Relaxed structures: Ce2NiGa10

One point defect at a time was put into Ce2NiGa10: Ga vacancy (site 2 of 4); Ga-on-Ce antisite. The perfect cell has 26 atoms. Its lattice was held, and the atoms relaxed.

Ce2NiGa10 (I4/mmm), spin-polarized, relaxed in PBEsol:
{"group": "I4/mmm", "cell": {"a": 4.261, "c": 25.774}, "sites": [["Ce", "4e", 0, 0, 0.1431], ["Ga", "4d", 0, 0.5, 0.25], ["Ga", "4e", 0, 0, 0.3036], ["Ga", "4e", 0, 0, 0.3956], ["Ga", "8g", 0, 0.5, 0.0493], ["Ni", "2a", 0, 0, 0]]}

A neutral Ga vacancy (site 2 of 4) in Ce2NiGa10 (I4/mmm), 26-atom cell, spin-polarized, relaxed in PBEsol:
25
Lattice="-4.2614 4.2614 0 -4.2614 -4.2614 0 -2.1307 -2.1307 12.8868" pbc="T T T"
Ga -4.289 -2.123 1.237
Ga -6.385 -0.027 1.237
Ga -2.138 0.027 1.237
Ga -4.234 2.123 1.237
Ga -2.131 -2.131 2.713
Ga -6.392 -2.131 2.768
Ce -4.261 -4.261 3.728
Ce -4.261 0 3.802
Ga -2.131 -2.131 5.142
Ga -6.392 -2.131 5.183
Ga -6.167 -4.269 6.672
Ga -4.253 -2.355 6.672
Ga -8.531 -1.906 6.672
Ga -6.617 0.008 6.672
Ga -4.261 0 7.747
Ce -6.392 -2.131 9.187
Ce -2.131 -2.131 9.191
Ga -4.261 -4.261 9.545
Ga -4.261 0 10.191
Ga -6.277 -4.262 11.526
Ga -4.261 -2.246 11.526
Ga -8.524 -2.016 11.526
Ga -6.507 0.001 11.526
Ni -6.392 -2.131 12.821
Ni -2.131 -2.131 12.832
